Relaxed structures: Ga4Al4Te3SeS4

A uniaxial stress strained Ga4Al4Te3SeS4 along [11-20]. Positive strain is tensile. The atoms and the rest of the lattice relaxed, so that the only stress is the imposed one.

Ga4Al4Te3SeS4 (P3m1), -1.5% uniaxial strain along [11-20], relaxed in HSE06+D3 (VASP):
{"group": "Cm", "cell": {"a": 13.184, "b": 7.465, "c": 8.364, "beta": 90.57}, "sites": [["Al", "2a", 0.4992, 0.5, 0.2829], ["Al", "2a", 0.4999, 0, 0.2857], ["Al", "4b", 0.2504, 0.251, 0.2826], ["Ga", "2a", 0.4964, 0.5, 0.9866], ["Ga", "2a", 0.4999, 0, 0.9897], ["Ga", "4b", 0.2518, 0.2547, 0.9863], ["S", "2a", 0.1666, 0, 0.39], ["S", "2a", 0.167, 0.5, 0.395], ["S", "4b", 0.4166, 0.2504, 0.3954], ["Se", "2a", 0.3334, 0.5, 0.846], ["Te", "2a", 0.3341, 0, 0.8198], ["Te", "4b", 0.0831, 0.2507, 0.8207]]}

Ga4Al4Te3SeS4 (P3m1), -1.5% uniaxial strain along [11-20], relaxed in rev-vdW-DF2 (VASP):
{"group": "Cm", "cell": {"a": 13.284, "b": 7.526, "c": 8.123, "beta": 90.63}, "sites": [["Al", "2a", 0.0001, 0.5, 0.2915], ["Al", "2a", 0.4991, 0.5, 0.2875], ["Al", "4b", 0.2506, 0.2514, 0.2874], ["Ga", "2a", 0.496, 0.5, 0.9824], ["Ga", "2a", 0.4998, 0, 0.9866], ["Ga", "4b", 0.2517, 0.255, 0.9822], ["S", "2a", 0.1668, 0, 0.3989], ["S", "2a", 0.1674, 0.5, 0.4056], ["S", "4b", 0.4167, 0.2506, 0.4059], ["Se", "2a", 0.3331, 0.5, 0.8337], ["Te", "2a", 0.334, 0, 0.809], ["Te", "4b", 0.0828, 0.2508, 0.8097]]}

Ga4Al4Te3SeS4 (P3m1), -1.5% uniaxial strain along [11-20], relaxed in r2SCAN+D3(BJ) (VASP):
{"group": "Cm", "cell": {"a": 13.187, "b": 7.471, "c": 8.162, "beta": 90.6}, "sites": [["Al", "2a", 0.0001, 0.5, 0.289], ["Al", "2a", 0.499, 0.5, 0.2859], ["Al", "4b", 0.2505, 0.2515, 0.2858], ["Ga", "2a", 0.496, 0.5, 0.9843], ["Ga", "2a", 0.4999, 0, 0.9876], ["Ga", "4b", 0.2519, 0.2557, 0.9842], ["S", "2a", 0.1667, 0, 0.3938], ["S", "2a", 0.1672, 0.5, 0.4007], ["S", "4b", 0.4166, 0.2505, 0.4007], ["Se", "2a", 0.3333, 0.5, 0.8388], ["Te", "2a", 0.3338, 0, 0.8145], ["Te", "4b", 0.083, 0.2506, 0.8148]]}

Ga4Al4Te3SeS4 (P3m1), -3% uniaxial strain along [11-20], relaxed in HSE06+D3 (VASP):
{"group": "Cm", "cell": {"a": 13.225, "b": 7.351, "c": 8.379, "beta": 91.2}, "sites": [["Al", "2a", 0.0001, 0.5, 0.2852], ["Al", "2a", 0.4995, 0.5, 0.2828], ["Al", "4b", 0.2506, 0.2507, 0.2822], ["Ga", "2a", 0.4962, 0.5, 0.9871], ["Ga", "2a", 0.4994, 0, 0.9898], ["Ga", "4b", 0.2515, 0.2539, 0.9864], ["S", "2a", 0.167, 0, 0.3914], ["S", "2a", 0.1674, 0.5, 0.3953], ["S", "4b", 0.417, 0.2503, 0.3962], ["Se", "2a", 0.3331, 0.5, 0.846], ["Te", "2a", 0.3338, 0, 0.8181], ["Te", "4b", 0.0827, 0.2506, 0.8201]]}

Ga4Al4Te3SeS4 (P3m1), -3% uniaxial strain along [11-20], relaxed in rev-vdW-DF2 (VASP):
{"group": "Cm", "cell": {"a": 13.331, "b": 7.412, "c": 8.159, "beta": 91.21}, "sites": [["Al", "2a", 0.0003, 0.5, 0.2906], ["Al", "2a", 0.4993, 0.5, 0.287], ["Al", "4b", 0.2507, 0.2511, 0.2866], ["Ga", "2a", 0.4959, 0.5, 0.9832], ["Ga", "2a", 0.4995, 0, 0.987], ["Ga", "4b", 0.2515, 0.2541, 0.9827], ["S", "2a", 0.167, 0, 0.3997], ["S", "2a", 0.1677, 0.5, 0.4054], ["S", "4b", 0.4169, 0.2506, 0.406], ["Se", "2a", 0.3329, 0.5, 0.8346], ["Te", "2a", 0.334, 0, 0.8081], ["Te", "4b", 0.0826, 0.2507, 0.8098]]}

Ga4Al4Te3SeS4 (P3m1), -3% uniaxial strain along [11-20], relaxed in r2SCAN+D3(BJ) (VASP):
{"group": "Cm", "cell": {"a": 13.234, "b": 7.357, "c": 8.197, "beta": 91.18}, "sites": [["Al", "2a", 0.0002, 0.5, 0.2879], ["Al", "2a", 0.4994, 0.5, 0.2855], ["Al", "4b", 0.2507, 0.2509, 0.2851], ["Ga", "2a", 0.4961, 0.5, 0.9852], ["Ga", "2a", 0.4995, 0, 0.9878], ["Ga", "4b", 0.2515, 0.2542, 0.9847], ["S", "2a", 0.1668, 0, 0.3953], ["S", "2a", 0.1674, 0.5, 0.4001], ["S", "4b", 0.4168, 0.2504, 0.4008], ["Se", "2a", 0.3331, 0.5, 0.8404], ["Te", "2a", 0.3338, 0, 0.8129], ["Te", "4b", 0.0828, 0.2505, 0.8147]]}

Ga4Al4Te3SeS4 (P3m1), -4.5% uniaxial strain along [11-20], relaxed in HSE06+D3 (VASP):
{"group": "Cm", "cell": {"a": 13.268, "b": 7.237, "c": 8.396, "beta": 91.73}, "sites": [["Al", "2a", 0.0001, 0.5, 0.2846], ["Al", "2a", 0.4998, 0.5, 0.2829], ["Al", "4b", 0.2508, 0.2502, 0.2818], ["Ga", "2a", 0.4962, 0.5, 0.9877], ["Ga", "2a", 0.4989, 0, 0.9897], ["Ga", "4b", 0.2513, 0.2527, 0.9866], ["S", "2a", 0.1671, 0, 0.393], ["S", "2a", 0.1676, 0.5, 0.3952], ["S", "4b", 0.4171, 0.2503, 0.3971], ["Se", "2a", 0.3331, 0.5, 0.8466], ["Te", "2a", 0.3338, 0, 0.816], ["Te", "4b", 0.0826, 0.2505, 0.8195]]}

Ga4Al4Te3SeS4 (P3m1), -4.5% uniaxial strain along [11-20], relaxed in rev-vdW-DF2 (VASP):
{"group": "Cm", "cell": {"a": 13.375, "b": 7.297, "c": 8.195, "beta": 91.75}, "sites": [["Al", "2a", 0.0003, 0.5, 0.2895], ["Al", "2a", 0.4996, 0.5, 0.2866], ["Al", "4b", 0.2509, 0.2506, 0.2858], ["Ga", "2a", 0.4959, 0.5, 0.9841], ["Ga", "2a", 0.4991, 0, 0.9872], ["Ga", "4b", 0.2512, 0.2528, 0.9832], ["S", "2a", 0.1671, 0, 0.4008], ["S", "2a", 0.1679, 0.5, 0.4048], ["S", "4b", 0.4171, 0.2505, 0.4062], ["Se", "2a", 0.3327, 0.5, 0.8359], ["Te", "2a", 0.334, 0, 0.8065], ["Te", "4b", 0.0825, 0.2505, 0.8098]]}

Ga4Al4Te3SeS4 (P3m1), -4.5% uniaxial strain along [11-20], relaxed in r2SCAN+D3(BJ) (VASP):
{"group": "Cm", "cell": {"a": 13.279, "b": 7.243, "c": 8.228, "beta": 91.69}, "sites": [["Al", "2a", 0, 0.5, 0.2869], ["Al", "2a", 0.4997, 0.5, 0.2853], ["Al", "4b", 0.2507, 0.2505, 0.2844], ["Ga", "2a", 0.4966, 0.5, 0.9862], ["Ga", "2a", 0.4987, 0, 0.9878], ["Ga", "4b", 0.2515, 0.2534, 0.9851], ["S", "2a", 0.1669, 0, 0.3966], ["S", "2a", 0.1673, 0.5, 0.3997], ["S", "4b", 0.4168, 0.2504, 0.4012], ["Se", "2a", 0.3335, 0.5, 0.8416], ["Te", "2a", 0.3336, 0, 0.8112], ["Te", "4b", 0.0828, 0.2506, 0.8146]]}

Ga4Al4Te3SeS4 (P3m1), -4.5% uniaxial strain along [11-20], other dimensions held, relaxed in HSE06+D3 (VASP):
{"group": "Cm", "cell": {"a": 13.126, "b": 7.237, "c": 8.316, "beta": 90.0}, "sites": [["Al", "2a", 0.4974, 0, 0.7159], ["Al", "2a", 0.4976, 0.5, 0.7139], ["Al", "4b", 0.2486, 0.2497, 0.7171], ["Ga", "2a", 0.0007, 0, 0.011], ["Ga", "2a", 0.4983, 0, 0.0133], ["Ga", "4b", 0.2534, 0.2471, 0.0146], ["S", "2a", 0.1631, 0.5, 0.604], ["S", "2a", 0.1634, 0, 0.6017], ["S", "4b", 0.4129, 0.2495, 0.5993], ["Se", "2a", 0.3373, 0, 0.1572], ["Te", "2a", 0.3383, 0.5, 0.1874], ["Te", "4b", 0.0871, 0.2493, 0.1839]]}

Ga4Al4Te3SeS4 (P3m1), -4.5% uniaxial strain along [11-20], other dimensions held, relaxed in rev-vdW-DF2 (VASP):
{"group": "Cm", "cell": {"a": 13.234, "b": 7.297, "c": 8.086, "beta": 90.0}, "sites": [["Al", "2a", 0.4975, 0, 0.7118], ["Al", "2a", 0.498, 0.5, 0.7082], ["Al", "4b", 0.2491, 0.249, 0.7128], ["Ga", "2a", 0.0004, 0, 0.0136], ["Ga", "2a", 0.4975, 0, 0.0174], ["Ga", "4b", 0.2532, 0.2464, 0.0184], ["S", "2a", 0.1635, 0.5, 0.5962], ["S", "2a", 0.164, 0, 0.5915], ["S", "4b", 0.4132, 0.249, 0.5892], ["Se", "2a", 0.3369, 0, 0.1695], ["Te", "2a", 0.338, 0.5, 0.1973], ["Te", "4b", 0.0867, 0.2492, 0.1941]]}

Ga4Al4Te3SeS4 (P3m1), -4.5% uniaxial strain along [11-20], other dimensions held, relaxed in r2SCAN+D3(BJ) (VASP):
{"group": "Cm", "cell": {"a": 13.136, "b": 7.243, "c": 8.128, "beta": 90.0}, "sites": [["Al", "2a", 0.4977, 0, 0.7133], ["Al", "2a", 0.498, 0.5, 0.7107], ["Al", "4b", 0.249, 0.2492, 0.7144], ["Ga", "2a", 0.0003, 0, 0.0127], ["Ga", "2a", 0.4978, 0, 0.0154], ["Ga", "4b", 0.2531, 0.2463, 0.0165], ["S", "2a", 0.1635, 0.5, 0.6006], ["S", "2a", 0.1638, 0, 0.5967], ["S", "4b", 0.4132, 0.2493, 0.5945], ["Se", "2a", 0.3371, 0, 0.1635], ["Te", "2a", 0.3377, 0.5, 0.1923], ["Te", "4b", 0.0867, 0.2493, 0.1892]]}
